Relaxed structures: Hf3TiN4

Biaxial strain was applied to Hf3TiN4 in the (10-10) plane. Positive strain is tensile. Indices refer to the conventional cell of the ordered crystal (R-3m). On the cubic axes of the simpler crystal in which Ti and Hf aren't told apart, (10-10) is of the type {211}. The atoms and the rest of the lattice relaxed, so that the only stress is the imposed one.

Hf3TiN4 (R-3m), relaxed in PBEsol (SIESTA):
{"group": "R-3m", "cell": {"a": 3.146, "c": 30.682}, "sites": [["Hf", "3a", 0, 0, 0], ["Hf", "6c", 0, 0, 0.2472], ["N", "6c", 0, 0, 0.1276], ["N", "6c", 0, 0, 0.3764], ["Ti", "3b", 0, 0, 0.5]]}

Hf3TiN4 (R-3m), +0.8% biaxial strain in the (10-10) plane, relaxed in PBE (VASP):
{"group": "C2/m", "cell": {"a": 5.458, "b": 3.194, "c": 10.529, "beta": 99.8}, "sites": [["Hf", "2a", 0, 0, 0], ["Hf", "4i", 0.247, 0, 0.7418], ["N", "4i", 0.1235, 0.5, 0.8708], ["N", "4i", 0.1278, 0, 0.3815], ["Ti", "2d", 0, 0.5, 0.5]]}

Hf3TiN4 (R-3m), +0.8% biaxial strain in the (10-10) plane, relaxed in PBEsol (SIESTA):
{"group": "C2/m", "cell": {"a": 5.418, "b": 3.171, "c": 10.46, "beta": 99.76}, "sites": [["Hf", "2a", 0, 0, 0], ["Hf", "4i", 0.247, 0, 0.7419], ["N", "4i", 0.1235, 0.5, 0.8708], ["N", "4i", 0.1281, 0, 0.3826], ["Ti", "2d", 0, 0.5, 0.5]]}

Hf3TiN4 (R-3m), +1.6% biaxial strain in the (10-10) plane, relaxed in PBE (VASP):
{"group": "C2/m", "cell": {"a": 5.43, "b": 3.219, "c": 10.604, "beta": 99.54}, "sites": [["Hf", "2a", 0, 0, 0], ["Hf", "4i", 0.2467, 0, 0.7419], ["N", "4i", 0.1234, 0.5, 0.8708], ["N", "4i", 0.1283, 0, 0.3812], ["Ti", "2d", 0, 0.5, 0.5]]}

Hf3TiN4 (R-3m), +1.6% biaxial strain in the (10-10) plane, relaxed in PBEsol (SIESTA):
{"group": "C2/m", "cell": {"a": 5.389, "b": 3.197, "c": 10.535, "beta": 99.48}, "sites": [["Hf", "2a", 0, 0, 0], ["Hf", "4i", 0.2468, 0, 0.742], ["N", "4i", 0.1234, 0.5, 0.8708], ["N", "4i", 0.1286, 0, 0.3823], ["Ti", "2d", 0, 0.5, 0.5]]}

Hf3TiN4 (R-3m), +2.4% biaxial strain in the (10-10) plane, relaxed in PBE (VASP):
{"group": "C2/m", "cell": {"a": 5.403, "b": 3.245, "c": 10.681, "beta": 99.31}, "sites": [["Hf", "2a", 0, 0, 0], ["Hf", "4i", 0.2465, 0, 0.742], ["N", "4i", 0.1233, 0.5, 0.8708], ["N", "4i", 0.1288, 0, 0.3809], ["Ti", "2d", 0, 0.5, 0.5]]}

Hf3TiN4 (R-3m), +2.4% biaxial strain in the (10-10) plane, relaxed in PBEsol (SIESTA):
{"group": "C2/m", "cell": {"a": 5.361, "b": 3.222, "c": 10.61, "beta": 99.23}, "sites": [["Hf", "2a", 0, 0, 0], ["Hf", "4i", 0.2466, 0, 0.7421], ["N", "4i", 0.1234, 0.5, 0.8709], ["N", "4i", 0.1291, 0, 0.3821], ["Ti", "2d", 0, 0.5, 0.5]]}

Hf3TiN4 (R-3m), +2.4% biaxial strain in the (10-10) plane, other dimensions held, relaxed in PBE (VASP):
{"group": "C2/m", "cell": {"a": 5.488, "b": 3.245, "c": 10.698, "beta": 99.85}, "sites": [["Hf", "2a", 0, 0, 0], ["Hf", "4i", 0.2467, 0, 0.742], ["N", "4i", 0.1233, 0.5, 0.8709], ["N", "4i", 0.1282, 0, 0.3802], ["Ti", "2d", 0, 0.5, 0.5]]}

Hf3TiN4 (R-3m), +2.4% biaxial strain in the (10-10) plane, other dimensions held, relaxed in PBEsol (SIESTA):
{"group": "C2/m", "cell": {"a": 5.45, "b": 3.222, "c": 10.629, "beta": 99.84}, "sites": [["Hf", "2a", 0, 0, 0], ["Hf", "4i", 0.2467, 0, 0.742], ["N", "4i", 0.1234, 0.5, 0.8709], ["N", "4i", 0.1286, 0, 0.3814], ["Ti", "2d", 0, 0.5, 0.5]]}
